Crystal record: CaPbSn2TeS3 (C2/m)

This crystal was derived from CaPbSn2Te4 (P2/m) by rearranging the Sn and Pb atoms into a pattern of space group Imma, then replacing 75% of the Te by S in an ordered pattern.

Structure relaxed by r2SCAN in the program VASP. Also run on that structure: the hybrid HSE06 (VASP). Relaxed separately: PBEsol (VASP) and the machine-learned potential MACE-MPA-0.

Computing times, on virtual CPUs of a shared Intel Xeon server
Method | k-points | One run
r2SCAN (VASP) | 4×4×4 | not given
r2SCAN (GPAW) | 4×4×4 | 9.8 min on 8 CPUs
PBEsol (VASP) | 4×4×4 | not given
HSE06 (VASP) | 2×2×2 | not given
MACE-MPA-0 | n/a | under 1 s on 1 CPU
One run is the wall time to compute the 16-atom cell from scratch, at fixed geometry with those k-points, plus any analysis of its bands, orbitals and charges, which differs between methods.

A machine-learned potential finds that this structure, once disturbed, distorts and gains at least 25 meV per atom. Spin-orbit coupling is left out of the properties listed below, though the crystal holds Pb and Te. The formation energy's elemental references include the S8 molecule.

data_CaPbSn2TeS3
_symmetry_space_group_name_H-M 'C2/m'
_symmetry_Int_Tables_number 12
_cell_length_a 14.74
_cell_length_b 8.543
_cell_length_c 8.514
_cell_angle_alpha 90
_cell_angle_beta 125.23
_cell_angle_gamma 90
loop_
_atom_site_label
_atom_site_fract_x
_atom_site_fract_y
_atom_site_fract_z
Ca1 0 0 0
Ca2 0 0 0.5
Sn1 0.25 0.25 0.5
Pb1 0.25 0.25 0
Sn2 0 0.5 0
Sn3 0 0.5 0.5
S1 0.2465 0 0.7406
Te1 0.2485 0 0.2542
S2 0.0033 0.2435 0.2531

At 0 K, MACE-MPA-0 finds it unstable, with imaginary vibration at the zone centre (down to 79i cm⁻¹).

Property | r2SCAN | HSE06 | PBEsol | MACE-MPA-0
Band gap (eV) | 0.00 | 0.17 | 0.00 | n/a
Formation energy (eV/atom) | −0.813 | n/a | −0.744 | −0.733
Volume per atom (Å³) | 27.37 | n/a | 26.42 | 27.90
Bulk modulus (GPa) | n/a | n/a | n/a | 48

It has no band gap in r2SCAN.